Relaxed structures: CoPd

In CoPd, every Co atom was replaced by Ni or Pt. Each began in the structure of CoPd, and the atoms and the lattice relaxed within its symmetry.

CoPd (R-3m), spin-polarized, relaxed in PBE (VASP):
{"group": "R-3m", "cell": {"a": 2.681, "c": 25.676}, "sites": [["Co", "6c", 0, 0, 0.3699], ["Pd", "6c", 0, 0, 0.1201]]}

NiPd (R-3m), spin-polarized, relaxed in PBE (VASP):
{"group": "R-3m", "cell": {"a": 2.689, "c": 25.555}, "sites": [["Ni", "6c", 0, 0, 0.3702], ["Pd", "6c", 0, 0, 0.12]]}

PtPd (R-3m), relaxed in PBE (VASP):
{"group": "R-3m", "cell": {"a": 2.789, "c": 27.476}, "sites": [["Pd", "6c", 0, 0, 0.1254], ["Pt", "6c", 0, 0, 0.3756]]}

PtPd (R-3m), held on the lattice of CoPd, relaxed in PBE (VASP):
{"group": "R-3m", "cell": {"a": 2.681, "c": 25.676}, "sites": [["Pd", "6c", 0, 0, 0.1259], ["Pt", "6c", 0, 0, 0.376]]}
